Crystal record: LiAgIn2Te4 (I-4)

This crystal was built from LiAgIn2Se4 (I-4; itself made from LiInSe2 by substitution) by replacing Se by Te.

The geometry is from PBEsol (our DFT code, 420 eV cutoff) under symmetry constraints. Single-point runs followed with the hybrid PBE0@PBE (GPAW). Values from the machine-learned potential PET-OMAD-S follow a separate relaxation.

Computing times, on virtual CPUs of a shared Intel Xeon (Granite Rapids) server
Method | k-points | One run
PBEsol (our DFT code) | 5×5×5 | 1.8 min on 1 CPU
r2SCAN+D3(BJ) (our DFT code) | 5×5×5 | 50 s on 1 CPU
PBE0@PBE (GPAW) | 3×3×3 | not given
PET-OMAD-S | n/a | under 1 s on 1 CPU
One run is the wall time to compute the 8-atom cell from scratch, at fixed geometry with those k-points, plus any analysis of its bands, orbitals and charges, which differs between methods.

Spin-orbit coupling is left out of the properties listed below, though the crystal holds Te.

The crystal is tetragonal (I-4). Its primitive cell in extended XYZ format, in Å:
8
Lattice="-3.2109 3.2109 6.3339 3.2109 -3.2109 6.3339 3.2109 3.2109 -6.3339" pbc="T T T"
Li 3.211 0 3.167
Te 1.618 1.549 4.737
Te 4.759 1.593 1.597
Te 1.593 1.662 -1.597
Te -1.549 1.618 7.931
Ag 0 0 6.334
In 0 0 0
In 0 3.211 3.167

Li has 4 Te at 2.72 Å; In has 4 Te at 2.80 Å; Ag has 4 Te at 2.75 Å.

Property | Method and value
Band gap (eV) | PBEsol gives 0.81, PBE0@PBE gives 2.23
Formation energy (eV/atom) | PBEsol gives −0.400, PET-OMAD-S gives −0.396
Volume per atom (Å³) | PBEsol gives 32.65, PET-OMAD-S gives 32.68
Bulk modulus (GPa) | PBEsol gives 33, PET-OMAD-S gives 33
Harmonic-mean electron mass (m_e) | PBEsol gives 0.099
Harmonic-mean hole mass (m_e) | PBEsol gives 0.23

In PBEsol the gap is direct; the valence edge is mainly Te p; the conduction edge is mainly In s, Te p and Te s. Local-orbital PBE+D3 in the program CP2K disagrees on the formation energy, giving −0.554 eV/atom. r2SCAN+D3(BJ) in our DFT code disagrees on the formation energy, giving −0.549 eV/atom.

At 0 K, PBEsol finds no imaginary vibration at the zone centre.